InBiTe2 (C2/m)

This crystal was built from InBiS2 (C2/m) by replacing S by Te.

Method
PBEsol: plane-wave DFT (our DFT code), gave the structure
HSE06: hybrid DFT (our DFT code), relaxed for itself
MACE-MPA-0: machine-learned potential, relaxed for itself

Computing times, on virtual CPUs of a shared AMD EPYC server
Method | k-points | One run
PBEsol (our DFT code) | 6×4×6 | 66 s on 1 CPU
r2SCAN (our DFT code) | 6×4×6 | 58 s on 1 CPU
HLE17 (VASP) | 6×4×6 | not given
HSE06 (our DFT code) | 6×4×6 | 87 s on 8 CPUs
MACE-MPA-0 | n/a | under 1 s on 1 CPU
One run is the wall time to compute the 8-atom cell from scratch, at fixed geometry with those k-points, plus any analysis of its bands, orbitals and charges, which differs between methods.

A machine-learned potential finds that this structure, once disturbed, distorts and gains at least 19 meV per atom. Spin-orbit coupling is left out of the properties listed below, though the crystal holds Bi and Te.

Structure
{"space_group": "C2/m (No. 12)", "abc_angstrom": [18.632, 4.328, 7.342], "angles": [90, 93.66, 90], "sites": [["Te", "4i", 0.0893, 0, 0.6728], ["Te", "4i", 0.5865, 0, 0.1825], ["In", "2a", 0, 0, 0], ["In", "2d", 0, 0.5, 0.5], ["Bi", "4i", 0.2497, 0, 0.6493]]}

In has 6 Te at 2.92 to 3.01 Å.

Stability
At 0 K, PBEsol finds no imaginary vibration at the zone centre, though local-orbital LDA in the program SIESTA finds almost no stiffness against one strain.

Properties
Band gap (eV): PBEsol gives 0.00, HSE06 gives 0.22
Formation energy (eV/atom): PBEsol gives −0.124, HSE06 gives −0.233, MACE-MPA-0 gives −0.175
Volume per atom (Å³): PBEsol gives 36.93, HSE06 gives 37.85, MACE-MPA-0 gives 38.52
Bulk modulus (GPa): PBEsol gives 31, HSE06 gives 29, MACE-MPA-0 gives 26
Shear modulus (GPa): PBEsol gives 7, HSE06 gives 9, MACE-MPA-0 gives 7
Debye temperature from elasticity (K): PBEsol gives 102, HSE06 gives 121, MACE-MPA-0 gives 104

It has no band gap in PBEsol.